Relaxed structures: Ti2WPd3Ge3

One point defect at a time was put into Ti2WPd3Ge3: Ge vacancy (next to 6 Pd, 2 Ti and 1 W); Pd vacancy (site 1 of 2). The perfect cell has 36 atoms. Its lattice was held, and the atoms relaxed.

Ti2WPd3Ge3 (Amm2), relaxed in PBEsol:
{"group": "Amm2", "cell": {"a": 3.741, "b": 11.147, "c": 6.522}, "sites": [["Ge", "2a", 0, 0, 0.9873], ["Ge", "4e", 0.5, 0.1608, 0.5031], ["Pd", "2b", 0.5, 0, 0.2474], ["Pd", "4e", 0.5, 0.1339, 0.8751], ["Ti", "4d", 0, 0.2048, 0.2112], ["W", "2a", 0, 0, 0.5865]]}

A neutral Ge vacancy (next to 6 Pd, 2 Ti and 1 W) in Ti2WPd3Ge3 (Amm2), 36-atom cell, relaxed in r2SCAN:
{"group": "Amm2", "cell": {"a": 11.2, "b": 7.535, "c": 13.119}, "sites": [["Ge", "2a", 0, 0, 0.0248], ["Ge", "2b", 0.5, 0, 0.2528], ["Ge", "2b", 0.5, 0, 0.7633], ["Ge", "8f", 0.16, 0.2461, 0.7459], ["Ge", "8f", 0.3373, 0.2453, 0.4991], ["Pd", "4d", 0, 0.218, 0.8757], ["Pd", "4e", 0.5, 0.248, 0.6278], ["Pd", "8f", 0.1253, 0.2205, 0.5565], ["Pd", "8f", 0.3631, 0.2436, 0.3138], ["Ti", "4c", 0.1714, 0, 0.3951], ["Ti", "4c", 0.207, 0, 0.8936], ["Ti", "4c", 0.2865, 0, 0.1395], ["Ti", "4c", 0.2957, 0, 0.648], ["W", "2a", 0, 0, 0.2235], ["W", "2a", 0, 0, 0.6916], ["W", "2b", 0.5, 0, 0.4564], ["W", "2b", 0.5, 0, 0.9606]]}

A neutral Ge vacancy (next to 6 Pd, 2 Ti and 1 W) in Ti2WPd3Ge3 (Amm2), 36-atom cell, relaxed in PBEsol:
{"group": "Amm2", "cell": {"a": 11.147, "b": 7.482, "c": 13.044}, "sites": [["Ge", "2a", 0, 0, 0.0233], ["Ge", "2b", 0.5, 0, 0.2503], ["Ge", "2b", 0.5, 0, 0.7624], ["Ge", "8f", 0.1609, 0.2467, 0.7464], ["Ge", "8f", 0.3359, 0.2456, 0.499], ["Pd", "4d", 0, 0.2249, 0.8761], ["Pd", "4e", 0.5, 0.2469, 0.6266], ["Pd", "8f", 0.1245, 0.2171, 0.5572], ["Pd", "8f", 0.3646, 0.2432, 0.3136], ["Ti", "4c", 0.1759, 0, 0.3958], ["Ti", "4c", 0.2058, 0, 0.8937], ["Ti", "4c", 0.2847, 0, 0.1393], ["Ti", "4c", 0.2965, 0, 0.6483], ["W", "2a", 0, 0, 0.2215], ["W", "2a", 0, 0, 0.6952], ["W", "2b", 0.5, 0, 0.456], ["W", "2b", 0.5, 0, 0.9605]]}

A neutral Pd vacancy (site 1 of 2) in Ti2WPd3Ge3 (Amm2), 36-atom cell, relaxed in r2SCAN:
35
Lattice="7.5349 0 0 -3.7675 0 -6.5595 0 11.1999 0" pbc="T T T"
Ge -1.884 3.751 -6.545
Ge 1.884 3.825 -6.51
Ge -1.884 7.359 -6.359
W -0.069 5.544 -6.07
W 3.836 5.544 -6.07
Ti 0.011 2.291 -5.166
Ti 3.756 2.291 -5.166
Ti -0.067 8.814 -5.076
Ti 3.834 8.814 -5.076
Pd -1.884 11.167 -4.93
Pd 1.884 11.198 -4.935
Pd -1.884 4.086 -4.083
Pd 1.884 4.137 -4.05
Pd 1.884 7.103 -4.116
Ge -0.181 5.891 -3.54
Ge 3.949 5.891 -3.54
Ge 5.651 9.221 -3.271
Ge 1.884 1.775 -3.241
Ge 5.651 1.8 -3.243
Ge 1.884 9.434 -3.245
W -0.082 11.17 -2.711
W 3.85 11.17 -2.711
Ti 0.013 3.452 -1.922
Ti 3.754 3.452 -1.922
Ti 0.067 7.879 -1.81
Ti 3.7 7.879 -1.81
Pd 1.884 5.63 -1.706
Pd 5.651 5.579 -1.722
Pd 1.884 1.479 -0.828
Pd 5.651 1.54 -0.803
Pd 5.651 9.625 -0.825
Pd 1.884 9.667 -0.794
Ge -0.018 11.157 -0.087
Ge 3.785 11.157 -0.087
Ge 5.651 7.327 -0.002

A neutral Pd vacancy (site 1 of 2) in Ti2WPd3Ge3 (Amm2), 36-atom cell, relaxed in PBEsol:
35
Lattice="7.4825 0 0 -3.7412 0 -6.5218 0 11.1475 0" pbc="T T T"
Ge -1.871 3.733 -6.521
Ge 1.871 3.785 -6.485
Ge -1.871 7.326 -6.297
W -0.048 5.52 -6.033
W 3.789 5.52 -6.033
Ti 0.01 2.293 -5.145
Ti 3.731 2.293 -5.145
Ti -0.047 8.785 -5.064
Ti 3.788 8.785 -5.064
Pd -1.871 11.099 -4.883
Pd 1.871 11.143 -4.893
Pd -1.871 4.085 -4.072
Pd 1.871 7.057 -4.094
Pd 1.871 4.14 -4.037
Ge -0.181 5.858 -3.505
Ge 3.922 5.858 -3.505
Ge 5.612 9.127 -3.257
Ge 1.871 1.784 -3.231
Ge 5.612 1.802 -3.237
Ge 1.871 9.375 -3.217
W -0.08 11.11 -2.695
W 3.822 11.11 -2.695
Ti 0.01 3.414 -1.926
Ti 3.731 3.414 -1.926
Ti 0.072 7.852 -1.798
Ti 3.669 7.852 -1.798
Pd 1.871 5.607 -1.685
Pd 5.612 5.556 -1.703
Pd 1.871 1.456 -0.828
Pd 5.612 1.506 -0.811
Pd 1.871 9.631 -0.775
Pd 5.612 9.613 -0.826
Ge -0.014 11.112 -0.064
Ge 3.755 11.112 -0.064
Ge 5.612 7.318 -0.005
